Relaxed structures: ZnP2

Films of ZnP2 with (100) faces were cut to different thicknesses. Each has the bulk's composition, and bare surfaces. The in-plane lattice was held at the bulk's, and all atoms relaxed.

ZnP2 (Pna21), relaxed in PBEsol+D3(BJ) (our DFT code):
{"group": "Pna2_1", "cell": {"a": 9.099, "b": 5.027, "c": 4.915}, "sites": [["P", "4a", 0.0036, 0.2545, 0.8433], ["P", "4a", 0.1331, 0.5708, 0.6656], ["Zn", "4a", 0.1496, 0.9022, 0.9992]]}

ZnP2 (Pna21), relaxed in r2SCAN+D3(BJ) (our DFT code):
{"group": "Pna2_1", "cell": {"a": 9.177, "b": 5.08, "c": 4.974}, "sites": [["P", "4a", 0.0035, 0.2576, 0.8438], ["P", "4a", 0.1323, 0.5698, 0.6647], ["Zn", "4a", 0.1485, 0.9029, 0.9995]]}

The (100) surface of ZnP2 (Pna21), 4.6 Å film, relaxed in HSE06 (our DFT code):
6
Lattice="5.1359 0 0 0 5.0233 0 0 0 15.7353" pbc="T T F"
P 2.337 0.81 6.492
Zn 0.647 2.394 6.905
P 3.702 1.859 7.814
P 1.434 4.37 7.922
Zn 4.489 4.906 8.831
P 2.799 3.322 9.244

The (100) surface of ZnP2 (Pna21), 4.6 Å film, relaxed in PBEsol (GPAW):
6
Lattice="5.0818 0 0 0 4.9741 0 0 0 15.7353" pbc="T T F"
P 2.324 0.804 6.467
Zn 0.656 2.364 6.928
P 3.675 1.846 7.815
P 1.407 4.333 7.92
Zn 4.426 4.851 8.807
P 2.757 3.291 9.268

The (100) surface of ZnP2 (Pna21), 4.6 Å film, relaxed in r2SCAN (our DFT code):
6
Lattice="5.1081 0 0 0 5.0043 0 0 0 15.7353" pbc="T T F"
P 2.323 0.812 6.484
Zn 0.649 2.383 6.92
P 3.692 1.849 7.812
P 1.416 4.351 7.924
Zn 4.46 4.885 8.816
P 2.785 3.315 9.251

The (100) surface of ZnP2 (Pna21), 4.6 Å film, relaxed in PBEsol+D3(BJ) (our DFT code):
6
Lattice="5.027 0 0 0 4.9149 0 0 0 15.7353" pbc="T T F"
P 2.313 0.787 6.46
Zn 0.649 2.338 6.911
P 3.638 1.829 7.818
P 1.389 4.287 7.917
Zn 4.378 4.796 8.825
P 2.714 3.244 9.275

The (100) surface of ZnP2 (Pna21), 4.6 Å film, relaxed in r2SCAN+D3(BJ) (our DFT code):
6
Lattice="5.0795 0 0 0 4.9745 0 0 0 15.7353" pbc="T T F"
P 2.318 0.803 6.478
Zn 0.645 2.371 6.909
P 3.674 1.84 7.813
P 1.406 4.328 7.922
Zn 4.434 4.858 8.826
P 2.762 3.29 9.257

The (100) surface of ZnP2 (Pna21), 9.2 Å film, relaxed in HSE06 (our DFT code):
12
Lattice="5.1359 0 0 0 5.0233 0 0 0 20.3304" pbc="T T F"
P 2.292 0.753 6.464
Zn 0.61 2.351 6.864
P 3.694 1.751 7.792
P 1.331 4.346 7.875
P 2.879 3.386 9.051
Zn 4.601 0.053 9.218
Zn 2.033 2.565 11.112
P 0.312 0.874 11.28
P 3.899 1.834 12.455
P 1.126 4.262 12.539
Zn 3.178 4.862 13.466
P 4.86 3.264 13.867

The (100) surface of ZnP2 (Pna21), 9.2 Å film, relaxed in PBEsol (GPAW):
12
Lattice="5.0818 0 0 0 4.9741 0 0 0 20.3304" pbc="T T F"
P 2.27 0.739 6.462
Zn 0.617 2.316 6.908
P 3.666 1.727 7.813
P 1.293 4.307 7.897
P 2.853 3.367 9.086
Zn 4.546 0.059 9.228
Zn 2.005 2.546 11.102
P 0.312 0.88 11.244
P 3.834 1.82 12.433
P 1.125 4.215 12.517
Zn 3.158 4.803 13.423
P 4.811 3.226 13.868

The (100) surface of ZnP2 (Pna21), 9.2 Å film, relaxed in r2SCAN (our DFT code):
12
Lattice="5.1081 0 0 0 5.0043 0 0 0 20.3304" pbc="T T F"
P 2.276 0.753 6.473
Zn 0.612 2.337 6.895
P 3.684 1.741 7.806
P 1.312 4.325 7.891
P 2.867 3.38 9.076
Zn 4.574 0.055 9.22
Zn 2.02 2.557 11.11
P 0.313 0.878 11.254
P 3.866 1.823 12.439
P 1.13 4.243 12.524
Zn 3.166 4.839 13.435
P 4.83 3.255 13.857

The (100) surface of ZnP2 (Pna21), 9.2 Å film, relaxed in PBEsol+D3(BJ) (our DFT code):
12
Lattice="5.027 0 0 0 4.9149 0 0 0 20.3304" pbc="T T F"
P 2.255 0.721 6.471
Zn 0.611 2.291 6.915
P 3.63 1.706 7.829
P 1.272 4.263 7.912
P 2.82 3.328 9.095
Zn 4.494 0.059 9.245
Zn 1.98 2.516 11.086
P 0.306 0.87 11.235
P 3.785 1.805 12.419
P 1.116 4.163 12.501
Zn 3.125 4.748 13.415
P 4.768 3.178 13.86

The (100) surface of ZnP2 (Pna21), 9.2 Å film, relaxed in r2SCAN+D3(BJ) (our DFT code):
12
Lattice="5.0795 0 0 0 4.9745 0 0 0 20.3304" pbc="T T F"
P 2.269 0.743 6.475
Zn 0.609 2.324 6.896
P 3.665 1.731 7.813
P 1.3 4.303 7.897
P 2.849 3.361 9.082
Zn 4.547 0.055 9.228
Zn 2.007 2.542 11.103
P 0.31 0.873 11.248
P 3.84 1.815 12.433
P 1.125 4.218 12.517
Zn 3.148 4.812 13.434
P 4.809 3.23 13.856

The (100) surface of ZnP2 (Pna21), 13.8 Å film, relaxed in HSE06 (our DFT code):
18
Lattice="5.1359 0 0 0 5.0233 0 0 0 24.9255" pbc="T T F"
P 2.342 0.732 6.436
Zn 0.661 2.33 6.838
P 3.744 1.73 7.764
P 1.382 4.327 7.849
P 2.93 3.365 9.023
Zn 4.651 0.032 9.192
Zn 2.072 2.553 11.081
P 0.353 0.862 11.253
P 3.907 1.771 12.431
P 1.229 4.283 12.495
P 4.783 3.373 13.672
Zn 3.063 0.042 13.844
Zn 0.485 2.543 15.733
P 2.206 0.853 15.903
P 3.754 1.815 17.077
P 1.392 4.241 17.161
Zn 4.475 4.842 18.088
P 2.794 3.244 18.489

The (100) surface of ZnP2 (Pna21), 13.8 Å film, relaxed in PBEsol (GPAW):
18
Lattice="5.0818 0 0 0 4.9741 0 0 0 24.9255" pbc="T T F"
P 2.328 0.717 6.459
Zn 0.675 2.294 6.906
P 3.724 1.705 7.811
P 1.35 4.286 7.894
P 2.909 3.344 9.082
Zn 4.603 0.035 9.226
Zn 2.047 2.531 11.094
P 0.36 0.866 11.242
P 3.842 1.751 12.429
P 1.24 4.238 12.496
P 4.721 3.353 13.684
Zn 3.035 0.044 13.832
Zn 0.479 2.522 15.7
P 2.172 0.857 15.843
P 3.731 1.799 17.031
P 1.358 4.192 17.115
Zn 4.407 4.781 18.02
P 2.754 3.204 18.467

The (100) surface of ZnP2 (Pna21), 13.8 Å film, relaxed in r2SCAN (our DFT code):
18
Lattice="5.1081 0 0 0 5.0043 0 0 0 24.9255" pbc="T T F"
P 2.33 0.732 6.463
Zn 0.666 2.317 6.886
P 3.737 1.72 7.796
P 1.366 4.305 7.883
P 2.92 3.358 9.066
Zn 4.627 0.033 9.212
Zn 2.061 2.544 11.096
P 0.356 0.866 11.246
P 3.874 1.762 12.431
P 1.234 4.264 12.494
P 4.752 3.368 13.68
Zn 3.048 0.042 13.83
Zn 0.481 2.535 15.714
P 2.188 0.856 15.859
P 3.743 1.803 17.043
P 1.371 4.222 17.129
Zn 4.442 4.819 18.039
P 2.778 3.234 18.462

The (100) surface of ZnP2 (Pna21), 13.8 Å film, relaxed in PBEsol+D3(BJ) (our DFT code):
18
Lattice="5.027 0 0 0 4.9149 0 0 0 24.9255" pbc="T T F"
P 2.317 0.699 6.492
Zn 0.673 2.268 6.939
P 3.691 1.683 7.852
P 1.334 4.241 7.933
P 2.88 3.304 9.116
Zn 4.555 0.032 9.266
Zn 2.023 2.502 11.099
P 0.358 0.859 11.251
P 3.792 1.732 12.429
P 1.235 4.189 12.497
P 4.669 3.316 13.675
Zn 3.004 0.044 13.826
Zn 0.472 2.49 15.659
P 2.147 0.847 15.809
P 3.693 1.784 16.993
P 1.336 4.14 17.074
Zn 4.354 4.725 17.987
P 2.71 3.156 18.434

The (100) surface of ZnP2 (Pna21), 13.8 Å film, relaxed in r2SCAN+D3(BJ) (our DFT code):
18
Lattice="5.0795 0 0 0 4.9745 0 0 0 24.9255" pbc="T T F"
P 2.324 0.722 6.477
Zn 0.664 2.304 6.9
P 3.72 1.709 7.816
P 1.355 4.282 7.9
P 2.904 3.339 9.084
Zn 4.601 0.032 9.231
Zn 2.048 2.529 11.098
P 0.355 0.862 11.248
P 3.848 1.752 12.431
P 1.231 4.239 12.494
P 4.725 3.349 13.677
Zn 3.032 0.041 13.827
Zn 0.478 2.519 15.695
P 2.176 0.851 15.842
P 3.724 1.795 17.025
P 1.36 4.196 17.11
Zn 4.416 4.791 18.026
P 2.756 3.209 18.449

The (100) surface of ZnP2 (Pna21), 18.4 Å film, relaxed in HSE06 (our DFT code):
24
Lattice="5.1359 0 0 0 5.0233 0 0 0 29.5207" pbc="T T F"
P 2.317 0.722 6.409
Zn 0.635 2.32 6.81
P 3.719 1.719 7.737
P 1.356 4.316 7.821
P 2.904 3.354 8.996
Zn 4.625 0.021 9.165
Zn 2.047 2.544 11.055
P 0.328 0.852 11.226
P 3.882 1.761 12.403
P 1.204 4.274 12.468
P 4.758 3.363 13.644
Zn 3.039 0.031 13.818
Zn 0.471 2.543 15.703
P 2.19 0.851 15.876
P 3.772 1.762 17.052
P 1.314 4.273 17.118
P 2.896 3.363 18.295
Zn 4.615 0.032 18.466
Zn 2.057 2.533 20.356
P 0.336 0.843 20.525
P 3.924 1.804 21.7
P 1.151 4.231 21.784
Zn 3.203 4.832 22.71
P 4.885 3.234 23.112

The (100) surface of ZnP2 (Pna21), 18.4 Å film, relaxed in PBEsol (GPAW):
24
Lattice="5.0818 0 0 0 4.9741 0 0 0 29.5207" pbc="T T F"
P 2.299 0.706 6.455
Zn 0.646 2.283 6.902
P 3.695 1.693 7.807
P 1.322 4.274 7.891
P 2.881 3.332 9.079
Zn 4.574 0.023 9.222
Zn 2.018 2.521 11.091
P 0.331 0.856 11.238
P 3.813 1.74 12.427
P 1.211 4.228 12.493
P 4.694 3.342 13.68
Zn 3.006 0.032 13.829
Zn 0.465 2.519 15.691
P 2.153 0.855 15.84
P 3.752 1.741 17.028
P 1.272 4.227 17.094
P 2.872 3.343 18.283
Zn 4.559 0.034 18.43
Zn 2.033 2.51 20.298
P 0.34 0.845 20.442
P 3.863 1.787 21.63
P 1.154 4.18 21.713
Zn 3.187 4.77 22.618
P 4.84 3.193 23.065

The (100) surface of ZnP2 (Pna21), 18.4 Å film, relaxed in r2SCAN (our DFT code):
24
Lattice="5.1081 0 0 0 5.0043 0 0 0 29.5207" pbc="T T F"
P 2.303 0.721 6.454
Zn 0.638 2.305 6.877
P 3.71 1.709 7.787
P 1.338 4.294 7.873
P 2.892 3.347 9.056
Zn 4.6 0.022 9.202
Zn 2.034 2.534 11.087
P 0.329 0.856 11.235
P 3.848 1.751 12.422
P 1.208 4.255 12.485
P 4.727 3.357 13.67
Zn 3.023 0.031 13.821
Zn 0.468 2.533 15.699
P 2.173 0.855 15.851
P 3.762 1.753 17.035
P 1.294 4.254 17.099
P 2.883 3.358 18.285
Zn 4.588 0.032 18.434
Zn 2.046 2.524 20.318
P 0.338 0.845 20.464
P 3.892 1.792 21.648
P 1.156 4.211 21.734
Zn 3.192 4.808 22.644
P 4.857 3.223 23.067

The (100) surface of ZnP2 (Pna21), 18.4 Å film, relaxed in PBEsol+D3(BJ) (our DFT code):
24
Lattice="5.027 0 0 0 4.9149 0 0 0 29.5207" pbc="T T F"
P 2.286 0.687 6.514
Zn 0.642 2.256 6.961
P 3.66 1.671 7.874
P 1.303 4.229 7.955
P 2.849 3.292 9.139
Zn 4.523 0.021 9.288
Zn 1.992 2.491 11.122
P 0.327 0.849 11.272
P 3.762 1.721 12.451
P 1.204 4.18 12.518
P 4.64 3.305 13.696
Zn 2.975 0.03 13.848
Zn 0.461 2.488 15.673
P 2.127 0.847 15.825
P 3.718 1.722 17.003
P 1.248 4.178 17.069
P 2.84 3.306 18.249
Zn 4.506 0.034 18.399
Zn 2.01 2.478 20.232
P 0.335 0.835 20.382
P 3.816 1.772 21.565
P 1.146 4.128 21.647
Zn 3.155 4.713 22.56
P 4.8 3.145 23.007

The (100) surface of ZnP2 (Pna21), 18.4 Å film, relaxed in r2SCAN+D3(BJ) (our DFT code):
24
Lattice="5.0795 0 0 0 4.9745 0 0 0 29.5207" pbc="T T F"
P 2.296 0.711 6.48
Zn 0.636 2.293 6.903
P 3.692 1.698 7.819
P 1.327 4.271 7.903
P 2.876 3.328 9.087
Zn 4.573 0.021 9.233
Zn 2.021 2.519 11.102
P 0.328 0.852 11.25
P 3.821 1.741 12.434
P 1.204 4.23 12.498
P 4.698 3.338 13.679
Zn 3.006 0.03 13.83
Zn 0.466 2.517 15.691
P 2.158 0.851 15.842
P 3.744 1.743 17.023
P 1.281 4.228 17.087
P 2.867 3.339 18.27
Zn 4.56 0.032 18.419
Zn 2.033 2.508 20.287
P 0.336 0.841 20.434
P 3.867 1.784 21.617
P 1.152 4.185 21.702
Zn 3.176 4.78 22.618
P 4.836 3.198 23.041
